Relaxed structures: SiGe

One point defect at a time was put into SiGe: Ge-on-Si antisite (site 1 of 3); Si vacancy (site 2 of 3); H interstitial. The perfect cell has 36 atoms. Its lattice was held, and the atoms relaxed.

SiGe (C2/m), relaxed in PBE (GPAW):
{"group": "C2/m", "cell": {"a": 13.155, "b": 3.969, "c": 11.22, "beta": 115.21}, "sites": [["Ge", "4i", 0.0823, 0.5, 0.1086], ["Ge", "4i", 0.2469, 0, 0.9327], ["Ge", "4i", 0.2492, 0.5, 0.565], ["Si", "4i", 0.0793, 0, 0.7233], ["Si", "4i", 0.0802, 0.5, 0.6037], ["Si", "4i", 0.081, 0, 0.2318]]}

A neutral Ge-on-Si antisite (site 1 of 3) in SiGe (C2/m), 36-atom cell, relaxed in PBE (GPAW):
36
Lattice="6.5773 -5.9542 0.0013 6.5773 5.9542 0.0013 -4.7814 0 10.1503" pbc="T T T"
Ge 2.997 -1.985 0.679
Ge 9.595 0.005 0.68
Ge 3.017 1.98 0.679
Ge 7.153 -4.003 1.082
Ge 7.153 0.033 1.082
Ge 7.131 3.969 1.101
Ge 6.536 -1.985 2.353
Si -0.044 -0.006 2.353
Si 6.534 1.991 2.354
Si 4.166 -1.985 2.817
Si 10.787 0.002 2.811
Si 4.21 1.983 2.81
Si 3.617 -3.973 4.028
Si 3.617 0.004 4.028
Si 3.639 3.969 4.028
Ge 1.213 0.004 4.42
Ge 7.79 1.981 4.421
Ge 7.819 -1.985 4.453
Ge 0.581 -1.985 5.737
Ge 7.151 0.001 5.744
Ge 0.574 1.984 5.742
Si 4.743 -3.968 6.131
Si 4.743 -0.001 6.131
Si 4.753 3.969 6.133
Si 4.163 -1.985 7.343
Si -2.414 0 7.342
Si 4.163 1.985 7.344
Si 1.844 -1.985 7.798
Si 8.416 0 7.8
Si 1.838 1.985 7.798
Ge 1.237 -3.971 9.041
Ge 1.237 0.001 9.041
Ge 1.229 3.969 9.047
Ge 5.363 -1.985 9.468
Ge -1.206 -0.003 9.466
Ge 5.371 1.988 9.467

A neutral Si vacancy (site 2 of 3) in SiGe (C2/m), 36-atom cell, relaxed in PBE (GPAW):
35
Lattice="6.5773 -5.9542 0.0013 6.5773 5.9542 0.0013 -4.7814 0 10.1503" pbc="T T T"
Ge 3.021 -1.971 0.688
Ge 9.589 0 0.665
Ge 3.021 1.971 0.688
Ge 7.157 -3.959 1.11
Ge 7.13 0 1.112
Ge 7.157 3.959 1.11
Si -0.036 0 2.34
Si 6.544 -1.986 2.387
Si 6.544 1.986 2.387
Si 4.213 -1.992 2.847
Si 10.783 0 2.803
Si 4.213 1.992 2.847
Si 3.592 -3.995 4.041
Si 3.664 0 4.032
Si 3.592 3.995 4.041
Ge 1.268 0 4.406
Ge 7.735 -1.894 4.495
Ge 7.735 1.894 4.495
Ge 0.6 -1.985 5.717
Ge 0.6 1.985 5.717
Ge 6.717 0 5.864
Si 4.765 -3.985 6.12
Si 4.765 3.985 6.12
Si 4.24 -1.995 7.294
Si -2.45 0 7.34
Si 4.24 1.995 7.294
Si 8.355 0 7.735
Si 1.906 -1.964 7.762
Si 1.906 1.964 7.762
Ge 1.279 -3.972 9.036
Ge 1.264 0 9.033
Ge 1.279 3.972 9.036
Ge 5.393 -1.983 9.426
Ge -1.201 0 9.447
Ge 5.393 1.983 9.426

A neutral H interstitial in SiGe (C2/m), 36-atom cell, relaxed in PBE (GPAW):
37
Lattice="6.5773 -5.9542 0.0013 6.5773 5.9542 0.0013 -4.7814 0 10.1503" pbc="T T T"
Ge 2.996 -2.042 0.6
Ge 3.037 1.94 0.65
Ge 9.592 -0.032 0.671
Ge 7.18 -4.028 1.059
Ge 7.145 -0.03 1.083
Ge 7.145 3.935 1.098
Si 6.621 -2.052 2.304
Si -0.032 -0.025 2.333
Si 6.547 1.949 2.341
Si 4.325 -2.381 2.571
Si 10.799 -0.045 2.789
Si 4.228 2.041 2.776
H 3.911 -1.015 3.387
Si 3.628 -4.077 4.026
Si 3.638 3.962 4.015
Si 3.527 0.341 4.225
Ge 7.806 -2.013 4.409
Ge 1.152 0.014 4.437
Ge 7.801 1.968 4.4
Ge 0.588 -2.008 5.73
Ge 7.166 -0.019 5.717
Ge 0.548 1.991 5.753
Si 4.73 -3.982 6.133
Si 4.756 3.948 6.114
Si 4.774 0.001 6.182
Si 4.155 -2.003 7.332
Si -2.405 -0.026 7.326
Si 4.162 1.976 7.33
Si 1.846 -2.011 7.79
Si 8.429 -0.029 7.782
Si 1.844 1.964 7.79
Ge 1.241 -4.002 9.025
Ge 1.251 -0.028 9.028
Ge 1.239 3.948 9.039
Ge 5.372 -2.013 9.45
Ge -1.182 -0.037 9.44
Ge 5.37 1.935 9.431
